Crystal record: Hg2Zn2As2BrCl (P3m1)

This crystal was modelled from HgZnPBr (P3m1; itself made from CdZnS2 by substitution) by making a 1 + 1 superlattice of Br and Cl (0001) planes (on the ordered crystal's own axes), then replacing P by As.

How was it computed?
PBEsol: plane-wave DFT (VASP), gave the structure
PET-OMAD-S: machine-learned potential, relaxed for itself

Computing times, on virtual CPUs of a shared server
Method | k-points | One run
PBEsol (VASP) | 12×12×3 | 4.2 min on 2 CPUs
PET-OMAD-S | n/a | under 1 s on 1 CPU
One run is the wall time to compute the 8-atom cell from scratch, at fixed geometry with those k-points, plus any analysis of its bands, orbitals and charges, which differs between methods.

The formation energy's elemental references include the Br2 molecule.

What does the calculation predict?
Property | Method and value
Formation energy (eV/atom) | PBEsol gives −0.269, PET-OMAD-S gives −0.272
Volume per atom (Å³) | PBEsol gives 26.26, PET-OMAD-S gives 26.17

It has no band gap in PBEsol.

What is known of its stability?
At 0 K, PET-OMAD-S finds a vibration that is very soft or unstable.

Where are the atoms?
The crystal is trigonal (P3m1). Its primitive cell in fractional coordinates:
a, b, c = 4.156, 4.156, 14.042 Å; α, β, γ = 90°, 90°, 120°
As 0.3333 0.6667 0.4513
As 0.3333 0.6667 0.9609
Zn 0 0 0.4694
Zn 0 0 0.9822
Cl 0 0 0.1665
Br 0 0 0.666
Hg 0.3333 0.6667 0.273
Hg 0.3333 0.6667 0.7828